Relaxed structures: Sb2Se2Te

Hydrostatic pressure was applied to Sb2Se2Te. The atoms and the lattice relaxed at each pressure.

Sb2Se2Te (R-3m), relaxed in optB88-vdW (VASP):
{"group": "R-3m", "cell": {"a": 4.181, "c": 29.224}, "sites": [["Sb", "6c", 0, 0, 0.4046], ["Se", "6c", 0, 0, 0.2101], ["Te", "3a", 0, 0, 0]]}

Sb2Se2Te (R-3m), relaxed in PBEsol+D3(BJ) (SIESTA):
{"group": "R-3m", "cell": {"a": 4.1, "c": 27.91}, "sites": [["Sb", "6c", 0, 0, 0.406], ["Se", "6c", 0, 0, 0.2057], ["Te", "3a", 0, 0, 0]]}

Sb2Se2Te (R-3m), at 0.5 GPa, relaxed in HSE06+D3 (VASP):
{"group": "R-3m", "cell": {"a": 4.081, "c": 29.328}, "sites": [["Sb", "6c", 0, 0, 0.4031], ["Se", "6c", 0, 0, 0.213], ["Te", "3a", 0, 0, 0]]}

Sb2Se2Te (R-3m), at 0.5 GPa, relaxed in rVV10 (our DFT code):
{"group": "R-3m", "cell": {"a": 4.209, "c": 28.987}, "sites": [["Sb", "6c", 0, 0, 0.4056], ["Se", "6c", 0, 0, 0.2086], ["Te", "3a", 0, 0, 0]]}

Sb2Se2Te (R-3m), at 0.5 GPa, relaxed in r2SCAN+D3(BJ) (our DFT code):
{"group": "R-3m", "cell": {"a": 4.101, "c": 29.215}, "sites": [["Sb", "6c", 0, 0, 0.4036], ["Se", "6c", 0, 0, 0.2118], ["Te", "3a", 0, 0, 0]]}

Sb2Se2Te (R-3m), at 0.5 GPa, relaxed in optB88-vdW (VASP):
{"group": "R-3m", "cell": {"a": 4.17, "c": 28.995}, "sites": [["Sb", "6c", 0, 0, 0.405], ["Se", "6c", 0, 0, 0.2092], ["Te", "3a", 0, 0, 0]]}

Sb2Se2Te (R-3m), at 0.5 GPa, relaxed in PBEsol+D3(BJ) (SIESTA):
{"group": "R-3m", "cell": {"a": 4.089, "c": 27.82}, "sites": [["Sb", "6c", 0, 0, 0.4061], ["Se", "6c", 0, 0, 0.2054], ["Te", "3a", 0, 0, 0]]}

Sb2Se2Te (R-3m), at 1 GPa, relaxed in HSE06+D3 (VASP):
{"group": "R-3m", "cell": {"a": 4.07, "c": 29.046}, "sites": [["Sb", "6c", 0, 0, 0.4036], ["Se", "6c", 0, 0, 0.2119], ["Te", "3a", 0, 0, 0]]}

Sb2Se2Te (R-3m), at 1 GPa, relaxed in rVV10 (our DFT code):
{"group": "R-3m", "cell": {"a": 4.197, "c": 28.825}, "sites": [["Sb", "6c", 0, 0, 0.4058], ["Se", "6c", 0, 0, 0.208], ["Te", "3a", 0, 0, 0]]}

Sb2Se2Te (R-3m), at 1 GPa, relaxed in r2SCAN+D3(BJ) (our DFT code):
{"group": "R-3m", "cell": {"a": 4.091, "c": 28.989}, "sites": [["Sb", "6c", 0, 0, 0.404], ["Se", "6c", 0, 0, 0.2109], ["Te", "3a", 0, 0, 0]]}

Sb2Se2Te (R-3m), at 1 GPa, relaxed in optB88-vdW (VASP):
{"group": "R-3m", "cell": {"a": 4.158, "c": 28.814}, "sites": [["Sb", "6c", 0, 0, 0.4052], ["Se", "6c", 0, 0, 0.2086], ["Te", "3a", 0, 0, 0]]}

Sb2Se2Te (R-3m), at 1 GPa, relaxed in PBEsol+D3(BJ) (SIESTA):
{"group": "R-3m", "cell": {"a": 4.078, "c": 27.732}, "sites": [["Sb", "6c", 0, 0, 0.4062], ["Se", "6c", 0, 0, 0.205], ["Te", "3a", 0, 0, 0]]}

Sb2Se2Te (R-3m), at 2 GPa, relaxed in HSE06+D3 (VASP):
{"group": "R-3m", "cell": {"a": 4.05, "c": 28.632}, "sites": [["Sb", "6c", 0, 0, 0.4043], ["Se", "6c", 0, 0, 0.2103], ["Te", "3a", 0, 0, 0]]}

Sb2Se2Te (R-3m), at 2 GPa, relaxed in rVV10 (our DFT code):
{"group": "R-3m", "cell": {"a": 4.173, "c": 28.56}, "sites": [["Sb", "6c", 0, 0, 0.4061], ["Se", "6c", 0, 0, 0.2072], ["Te", "3a", 0, 0, 0]]}

Sb2Se2Te (R-3m), at 2 GPa, relaxed in r2SCAN+D3(BJ) (our DFT code):
{"group": "R-3m", "cell": {"a": 4.072, "c": 28.637}, "sites": [["Sb", "6c", 0, 0, 0.4045], ["Se", "6c", 0, 0, 0.2097], ["Te", "3a", 0, 0, 0]]}

Sb2Se2Te (R-3m), at 2 GPa, relaxed in optB88-vdW (VASP):
{"group": "R-3m", "cell": {"a": 4.136, "c": 28.514}, "sites": [["Sb", "6c", 0, 0, 0.4057], ["Se", "6c", 0, 0, 0.2075], ["Te", "3a", 0, 0, 0]]}

Sb2Se2Te (R-3m), at 2 GPa, relaxed in PBEsol+D3(BJ) (SIESTA):
{"group": "R-3m", "cell": {"a": 4.059, "c": 27.581}, "sites": [["Sb", "6c", 0, 0, 0.4064], ["Se", "6c", 0, 0, 0.2045], ["Te", "3a", 0, 0, 0]]}
